Relaxed structures: ScPtGa

One point defect at a time was put into ScPtGa: Ga vacancy; Ga-on-Pt antisite; B interstitial. The perfect cell has 36 atoms. Its lattice was held, and the atoms relaxed.

ScPtGa (P-6m2), relaxed in PBEsol:
{"group": "P-6m2", "cell": {"a": 4.362, "c": 3.042}, "sites": [["Ga", "1f", "2/3", "1/3", 0.5], ["Pt", "1d", "1/3", "2/3", 0.5], ["Sc", "1a", 0, 0, 0]]}

ScPtGa (P-6m2), relaxed in r2SCAN+rVV10:
{"group": "P-6m2", "cell": {"a": 4.336, "c": 3.155}, "sites": [["Ga", "1f", "2/3", "1/3", 0.5], ["Pt", "1d", "1/3", "2/3", 0.5], ["Sc", "1a", 0, 0, 0]]}

A neutral Ga vacancy in ScPtGa (P-6m2), 36-atom cell, relaxed in r2SCAN (doubtful: the cells may differ in a second way, such as a distortion that only some of them made, so their differences needn't come from the stated change):
{"group": "P-6m2", "cell": {"a": 8.683, "c": 9.569}, "sites": [["Ga", "2g", 0, 0, 0.3653], ["Ga", "3j", 0.0109, 0.5055, 0], ["Ga", "6n", 0.0053, 0.5026, 0.3246], ["Pt", "1c", "1/3", "2/3", 0], ["Pt", "2h", "1/3", "2/3", 0.2904], ["Pt", "3j", 0.3335, 0.1667, 0], ["Pt", "6n", 0.3366, 0.1683, 0.3391], ["Sc", "1f", "2/3", "1/3", 0.5], ["Sc", "2i", "2/3", "1/3", 0.171], ["Sc", "3k", 0.1781, 0.3561, 0.5], ["Sc", "6n", 0.1493, 0.2985, 0.1658]]}

A neutral Ga vacancy in ScPtGa (P-6m2), 36-atom cell, relaxed in PBEsol:
{"group": "P-6m2", "cell": {"a": 8.723, "c": 9.125}, "sites": [["Ga", "2g", 0, 0, 0.3544], ["Ga", "3j", 0.0097, 0.5049, 0], ["Ga", "6n", 0.0021, 0.501, 0.3283], ["Pt", "1c", "1/3", "2/3", 0], ["Pt", "2h", "1/3", "2/3", 0.3059], ["Pt", "3j", 0.3361, 0.168, 0], ["Pt", "6n", 0.3329, 0.1664, 0.3339], ["Sc", "1f", "2/3", "1/3", 0.5], ["Sc", "2i", "2/3", "1/3", 0.1676], ["Sc", "3k", 0.1759, 0.3517, 0.5], ["Sc", "6n", 0.1556, 0.3112, 0.1654]]}

A neutral Ga vacancy in ScPtGa (P-6m2), 36-atom cell, relaxed in r2SCAN+rVV10 (doubtful: the cells may differ in a second way, such as a distortion that only some of them made, so their differences needn't come from the stated change):
{"group": "P-6m2", "cell": {"a": 8.671, "c": 9.465}, "sites": [["Ga", "2g", 0, 0, 0.3651], ["Ga", "3j", 0.0109, 0.5054, 0], ["Ga", "6n", 0.005, 0.5025, 0.3233], ["Pt", "1c", "1/3", "2/3", 0], ["Pt", "2h", "1/3", "2/3", 0.2922], ["Pt", "3j", 0.3328, 0.1664, 0], ["Pt", "6n", 0.3368, 0.1684, 0.3389], ["Sc", "1f", "2/3", "1/3", 0.5], ["Sc", "2i", "2/3", "1/3", 0.1702], ["Sc", "3k", 0.178, 0.3561, 0.5], ["Sc", "6n", 0.1491, 0.2982, 0.1657]]}

A neutral Ga-on-Pt antisite in ScPtGa (P-6m2), 36-atom cell, relaxed in r2SCAN:
{"group": "P-6m2", "cell": {"a": 8.683, "c": 9.569}, "sites": [["Ga", "1a", 0, 0, 0], ["Ga", "1e", "2/3", "1/3", 0], ["Ga", "2i", "2/3", "1/3", 0.3535], ["Ga", "3j", 0.166, 0.3321, 0], ["Ga", "6n", 0.1658, 0.3315, 0.317], ["Pt", "2g", 0, 0, 0.3343], ["Pt", "3j", 0.5017, 0.0035, 0], ["Pt", "6n", 0.0026, 0.5013, 0.3365], ["Sc", "1d", "1/3", "2/3", 0.5], ["Sc", "2h", "1/3", "2/3", 0.1661], ["Sc", "3k", 0.3256, 0.1628, 0.5], ["Sc", "6n", 0.348, 0.174, 0.1698]]}

A neutral Ga-on-Pt antisite in ScPtGa (P-6m2), 36-atom cell, relaxed in PBEsol:
{"group": "P-6m2", "cell": {"a": 8.723, "c": 9.125}, "sites": [["Ga", "1a", 0, 0, 0], ["Ga", "1e", "2/3", "1/3", 0], ["Ga", "2i", "2/3", "1/3", 0.345], ["Ga", "3j", 0.1664, 0.3328, 0], ["Ga", "6n", 0.1656, 0.3313, 0.3233], ["Pt", "2g", 0, 0, 0.3392], ["Pt", "3j", 0.5007, 0.0015, 0], ["Pt", "6n", 0.0019, 0.5009, 0.3355], ["Sc", "1d", "1/3", "2/3", 0.5], ["Sc", "2h", "1/3", "2/3", 0.1671], ["Sc", "3k", 0.3333, 0.1667, 0.5], ["Sc", "6n", 0.3422, 0.1711, 0.1698]]}

A neutral Ga-on-Pt antisite in ScPtGa (P-6m2), 36-atom cell, relaxed in r2SCAN+rVV10:
{"group": "P-6m2", "cell": {"a": 8.671, "c": 9.465}, "sites": [["Ga", "1a", 0, 0, 0], ["Ga", "1e", "2/3", "1/3", 0], ["Ga", "2i", "2/3", "1/3", 0.3521], ["Ga", "3j", 0.1659, 0.3318, 0], ["Ga", "6n", 0.1657, 0.3315, 0.3175], ["Pt", "2g", 0, 0, 0.3356], ["Pt", "3j", 0.5015, 0.0031, 0], ["Pt", "6n", 0.0025, 0.5012, 0.3363], ["Sc", "1d", "1/3", "2/3", 0.5], ["Sc", "2h", "1/3", "2/3", 0.1661], ["Sc", "3k", 0.327, 0.1635, 0.5], ["Sc", "6n", 0.3469, 0.1735, 0.1697]]}

A neutral B interstitial in ScPtGa (P-6m2), 36-atom cell, relaxed in r2SCAN (doubtful: the cells may differ in a second way, such as a distortion that only some of them made, so their differences needn't come from the stated change):
{"group": "Amm2", "cell": {"a": 9.569, "b": 8.683, "c": 15.04}, "sites": [["B", "2b", 0.5, 0, 0.8035], ["Ga", "2a", 0, 0, 0.167], ["Ga", "2a", 0, 0, 0.6699], ["Ga", "4c", 0.3408, 0, 0.1635], ["Ga", "4c", 0.3567, 0, 0.6665], ["Ga", "4d", 0, 0.2491, 0.4135], ["Ga", "8f", 0.3158, 0.2473, 0.4156], ["Pt", "2a", 0, 0, 0.3319], ["Pt", "2a", 0, 0, 0.8334], ["Pt", "4c", 0.2991, 0, 0.8354], ["Pt", "4c", 0.3015, 0, 0.3321], ["Pt", "4d", 0, 0.2468, 0.5821], ["Pt", "8f", 0.3432, 0.2489, 0.5799], ["Sc", "2b", 0.5, 0, 0.4847], ["Sc", "2b", 0.5, 0, 0.9937], ["Sc", "4c", 0.1651, 0, 0.0072], ["Sc", "4c", 0.1665, 0, 0.5086], ["Sc", "4e", 0.5, 0.2217, 0.2521], ["Sc", "8f", 0.1666, 0.2474, 0.2404]]}

A neutral B interstitial in ScPtGa (P-6m2), 36-atom cell, relaxed in PBEsol:
{"group": "Amm2", "cell": {"a": 9.125, "b": 8.723, "c": 15.109}, "sites": [["B", "2a", 0, 0, 0.2944], ["Ga", "2b", 0.5, 0, 0.1692], ["Ga", "2b", 0.5, 0, 0.6664], ["Ga", "4c", 0.154, 0, 0.1672], ["Ga", "4c", 0.1609, 0, 0.6631], ["Ga", "4e", 0.5, 0.2474, 0.4145], ["Ga", "8f", 0.1695, 0.2496, 0.9155], ["Pt", "2b", 0.5, 0, 0.3326], ["Pt", "2b", 0.5, 0, 0.8338], ["Pt", "4c", 0.1758, 0, 0.8326], ["Pt", "4c", 0.2036, 0, 0.3359], ["Pt", "4e", 0.5, 0.2471, 0.0819], ["Pt", "8f", 0.1642, 0.2478, 0.0813], ["Sc", "2a", 0, 0, 0.4947], ["Sc", "2a", 0, 0, 0.9932], ["Sc", "4c", 0.3338, 0, 0.0032], ["Sc", "4c", 0.3345, 0, 0.5063], ["Sc", "4d", 0, 0.2307, 0.7457], ["Sc", "8f", 0.3341, 0.2424, 0.7445]]}

A neutral B interstitial in ScPtGa (P-6m2), 36-atom cell, relaxed in r2SCAN+rVV10 (doubtful: the cells may differ in a second way, such as a distortion that only some of them made, so their differences needn't come from the stated change):
{"group": "Amm2", "cell": {"a": 9.465, "b": 8.671, "c": 15.019}, "sites": [["B", "2a", 0, 0, 0.698], ["Ga", "2b", 0.5, 0, 0.333], ["Ga", "2b", 0.5, 0, 0.8301], ["Ga", "4c", 0.1446, 0, 0.8334], ["Ga", "4c", 0.1578, 0, 0.3366], ["Ga", "4e", 0.5, 0.2496, 0.0864], ["Ga", "8f", 0.1842, 0.2477, 0.0845], ["Pt", "2b", 0.5, 0, 0.1679], ["Pt", "2b", 0.5, 0, 0.6667], ["Pt", "4c", 0.1955, 0, 0.1676], ["Pt", "4c", 0.2018, 0, 0.6644], ["Pt", "4e", 0.5, 0.247, 0.9178], ["Pt", "8f", 0.1579, 0.2487, 0.92], ["Sc", "2a", 0, 0, 0.0146], ["Sc", "2a", 0, 0, 0.5067], ["Sc", "4c", 0.3337, 0, 0.992], ["Sc", "4c", 0.3347, 0, 0.4924], ["Sc", "4d", 0, 0.223, 0.2485], ["Sc", "8f", 0.3335, 0.2464, 0.2593]]}
